Relaxed structures: NaLiO

The crystal structure of NaLiO was changed from F-43m to P63/mmc or I4/mmm. The composition was held, and the atoms and the lattice relaxed within each structure's symmetry.

NaLiO (F-43m), unstable to distortion according to a learned potential, relaxed in PBE (Quantum ESPRESSO):
{"group": "F-43m", "cell": {"a": 5.221}, "sites": [["Li", "4c", 0.25, 0.25, 0.25], ["Na", "4d", 0.25, 0.25, 0.75], ["O", "4a", 0, 0, 0]]}

NaLiO (P63/mmc), relaxed in PBE (Quantum ESPRESSO):
{"group": "P6_3/mmc", "cell": {"a": 3.335, "c": 6.814}, "sites": [["Li", "2d", "1/3", "2/3", 0.75], ["Na", "2a", 0, 0, 0], ["O", "2c", "1/3", "2/3", 0.25]]}

NaLiO (I4/mmm), relaxed in PBE (Quantum ESPRESSO):
{"group": "I4/mmm", "cell": {"a": 9.042, "c": 4.583}, "sites": [["Li", "8h", 0.1495, 0.1495, 0], ["Na", "8j", 0, 0.3409, 0.5], ["O", "8i", 0, 0.2794, 0]]}
